Crystal record: LaFe3Si2 (P6/mmm)

The starting structure is that of LaRu3Si2 (P6_3/m), with Ru replaced by Fe.

We optimised the atoms and lattice with plane-wave PBE in VASP, keeping the symmetry. We then ran r2SCAN (VASP) and LDA (GPAW) on the result.

Computing times, on virtual CPUs of a shared server
Method | k-points | One run
PBE (VASP) | 8×8×10 | not given
LDA (GPAW) | 8×8×10 | 19 min on 2 CPUs
r2SCAN (VASP) | 8×8×10 | not given
One run is the wall time to compute the 6-atom cell from scratch, at fixed geometry with those k-points, plus any analysis of its bands, orbitals and charges, which differs between methods.

The density of states is a broadened average over interpolated bands, and can be 20% or more from the value at the Fermi level itself. The spins were started parallel.

data_LaFe3Si2
_symmetry_space_group_name_H-M 'P6/mmm'
_symmetry_Int_Tables_number 191
_cell_length_a 5.321
_cell_length_b 5.321
_cell_length_c 3.659
_cell_angle_alpha 90
_cell_angle_beta 90
_cell_angle_gamma 120
loop_
_atom_site_label
_atom_site_fract_x
_atom_site_fract_y
_atom_site_fract_z
Si1 0.3333 0.6667 0
Fe1 0 0.5 0.5
La1 0 0 0

Property | Method and value
Formation energy (eV/atom) | PBE gives −0.416
Spin moment per atom (μB) | PBE gives 0.58, r2SCAN gives 0.89, LDA gives 0.52
Volume per atom (Å³) | PBE gives 14.95
Density of states within 0.4 eV of E_F (states/eV per atom) | PBE gives 1.02, r2SCAN gives 0.87, LDA gives 1.07

It has no band gap in PBE, and the states at the Fermi level are mainly Fe d.

In PBE an antiparallel order lies 20 meV per Fe atom lower.